Trigonal Hf3Co8Au from first principles

This crystal was built from Hf3Co8Cu (R3m) by replacing Cu by Au.

How was it computed?
r2SCAN: meta-GGA DFT (VASP), gave the structure
PBEsol: plane-wave DFT (VASP), relaxed for itself
MACE-MPA-0: machine-learned potential, relaxed for itself

Computing times, on virtual CPUs of a shared Intel Xeon server
Method | k-points | One run
r2SCAN (VASP) | 8×8×8 | not given
r2SCAN (GPAW) | 8×8×8 | 63 min on 8 CPUs
PBEsol (VASP) | 8×8×8 | not given
rMS-RPBEl (VASP) | 8×8×8 | not given
MACE-MPA-0 | n/a | under 1 s on 1 CPU
PBEsol+DMFT (w2dynamics) | 8×8×8 | not given
One run is the wall time to compute the 12-atom cell from scratch, at fixed geometry with those k-points, plus any analysis of its bands, orbitals and charges, which differs between methods. DMFT's k-points and times are for primitive cells, which can have fewer atoms, and one run covers its bands and all the iterations of its loop.

r2SCAN tends to overstate a metal's moments. Bulk Hf3Co8Au was computed with parallel spins. At its relaxed geometry under PBEsol, one antiparallel start ends within 15 meV per magnetic atom, so the true order is left open. That test may not hold for r2SCAN, which finds much larger moments.

Where are the atoms?
The crystal is trigonal (R3m). Its primitive cell in extended XYZ format, in Å:
12
Lattice="-4.8492 0 0 2.4246 -4.1995 0 2.4246 1.3998 7.8941" pbc="T T T"
Co 0 -2.8 0.303
Co 0 0 4.292
Co 1.22 -0.704 6.25
Co -1.22 -0.704 6.25
Co 2.425 -2.791 6.25
Co 1.196 -3.49 2.343
Co -1.196 -3.49 2.343
Co 0 -1.419 2.343
Au -2.425 -1.4 0.782
Hf 0 -2.8 7.868
Hf 0 -2.8 4.825
Hf -2.425 -1.4 3.659

What does the calculation predict?
Property | r2SCAN | PBEsol | MACE-MPA-0
Formation energy (eV/atom) | −0.287 | −0.352 | −0.323
Spin moment per atom (μB) | 0.83 | 0.46 | n/a
Volume per atom (Å³) | 13.40 | 12.79 | 13.45
Bulk modulus (GPa) | n/a | n/a | 180

It has no band gap in r2SCAN, and the states at the Fermi level are mainly Co d. Dynamical mean-field theory (PBEsol+DMFT in w2dynamics; U = 7.3 eV and J = 0.88 eV on Co d) describes the paramagnet at 600 K. Such results depend on U and J. The paramagnet is a Fermi liquid. It has a mass enhancement of 1.7 and no large unscreened d moment.

What is known of its stability?
At 0 K, MACE-MPA-0 finds no imaginary vibration in a supercell of 48 atoms.